Relaxed structures: Ga5As2Sb3

The outermost plane of As on both faces of a (100) film of Ga5As2Sb3 was replaced by N or P. The film has 40 atoms in its cell. They relaxed, at the in-plane lattice that an earlier step gave it.

A (100) film of Ga5As2Sb3, about 8 Å thick ({110} on the underlying cubic axes), relaxed in PBEsol:
40
Lattice="5.9081 0 0 0 21.0103 0 0 0 19.3039" pbc="T T F"
Sb 4.52 0 6.126
Sb 4.455 8.256 6.106
Sb 4.455 12.755 6.106
As 4.443 4.242 6.404
As 4.443 16.768 6.404
Ga 3.339 10.505 6.913
Ga 3.315 2.175 7.012
Ga 3.315 18.835 7.012
Ga 3.147 6.183 7.087
Ga 3.147 14.828 7.087
Ga 5.805 8.286 8.404
Ga 5.805 12.724 8.404
Ga 5.758 0 8.486
Ga 5.657 4.299 8.548
Ga 5.657 16.712 8.548
Sb 1.341 10.505 8.596
Sb 1.331 2.175 8.703
As 1.294 6.25 8.673
As 1.294 14.761 8.673
Sb 1.331 18.835 8.703
As 4.248 4.255 10.63
Sb 4.285 8.33 10.601
Sb 4.285 12.68 10.601
As 4.248 16.755 10.63
Sb 4.295 0 10.708
Ga 2.703 6.207 10.756
Ga 2.804 10.505 10.818
Ga 2.703 14.804 10.756
Ga 2.851 2.219 10.9
Ga 2.851 18.791 10.9
Ga 0.193 4.323 12.216
Ga 0.193 16.688 12.216
Ga 0.361 8.33 12.292
Ga 0.361 12.68 12.292
Ga 0.385 0 12.391
As 1.489 6.263 12.9
As 1.489 14.748 12.9
Sb 1.5 2.249 13.198
Sb 1.566 10.505 13.178
Sb 1.5 18.761 13.198

A (100) film of Ga5As2Sb3, about 8 Å thick ({110} on the underlying cubic axes), with N for the outermost As, relaxed in PBEsol:
40
Lattice="5.9081 0 0 0 21.0103 0 0 0 20.094" pbc="T T F"
Sb 4.454 8.099 6.487
Sb 4.454 12.912 6.487
Sb 4.584 0 6.781
Ga 3.34 10.505 7.194
Ga 3.31 5.842 7.536
Ga 3.31 15.168 7.536
Ga 3.449 2.411 7.625
N 4.183 4.163 7.618
N 4.183 16.848 7.618
Ga 3.449 18.599 7.625
Ga 5.847 8.213 8.734
Ga 5.847 12.798 8.734
As 1.285 6.143 8.912
Sb 1.319 10.505 8.871
As 1.285 14.867 8.912
Ga 5.526 4.295 8.995
Ga 5.526 16.716 8.995
Ga 5.869 0 9.076
Sb 1.316 2.251 9.166
Sb 1.316 18.759 9.166
Sb 4.27 8.254 10.927
Sb 4.27 12.756 10.927
Ga 2.915 10.505 11.018
Ga 2.572 6.21 11.099
Ga 2.572 14.8 11.099
Sb 4.273 0 11.223
As 4.239 4.362 11.182
As 4.239 16.648 11.182
Ga 2.893 2.292 11.36
Ga 2.893 18.718 11.36
N 1.229 6.342 12.476
Ga 0.495 8.094 12.469
Ga 0.495 12.916 12.469
N 1.229 14.668 12.476
Ga 0.356 4.663 12.558
Ga 0.356 16.348 12.558
Ga 0.386 0 12.9
Sb 1.629 10.505 13.313
Sb 1.5 2.406 13.607
Sb 1.5 18.604 13.607

A (100) film of Ga5As2Sb3, about 8 Å thick ({110} on the underlying cubic axes), with P for the outermost As, relaxed in PBEsol:
40
Lattice="5.9081 0 0 0 21.0103 0 0 0 20.094" pbc="T T F"
Sb 4.45 8.228 6.492
Sb 4.45 12.783 6.492
Sb 4.526 0 6.572
P 4.409 4.22 6.934
P 4.409 16.79 6.934
Ga 3.338 10.505 7.281
Ga 3.336 2.205 7.453
Ga 3.174 6.128 7.489
Ga 3.174 14.882 7.489
Ga 3.336 18.806 7.453
Ga 5.811 8.273 8.781
Ga 5.811 12.738 8.781
Ga 5.775 0 8.922
Ga 5.637 4.298 8.95
As 1.294 6.233 9.043
Sb 1.335 10.505 8.963
As 1.294 14.778 9.043
Ga 5.637 16.713 8.95
Sb 1.328 2.188 9.117
Sb 1.328 18.823 9.117
Sb 4.282 8.318 10.977
Sb 4.282 12.693 10.977
Sb 4.289 0 11.131
As 4.248 4.272 11.051
Ga 2.683 6.208 11.144
Ga 2.683 14.803 11.144
As 4.248 16.738 11.051
Ga 2.82 10.505 11.172
Ga 2.857 2.233 11.313
Ga 2.857 18.778 11.313
Ga 0.219 4.377 12.605
Ga 0.382 8.3 12.641
Ga 0.382 12.71 12.641
Ga 0.219 16.633 12.605
Ga 0.384 0 12.813
P 1.455 6.285 13.159
P 1.455 14.725 13.159
Sb 1.572 10.505 13.522
Sb 1.496 2.277 13.602
Sb 1.496 18.733 13.602
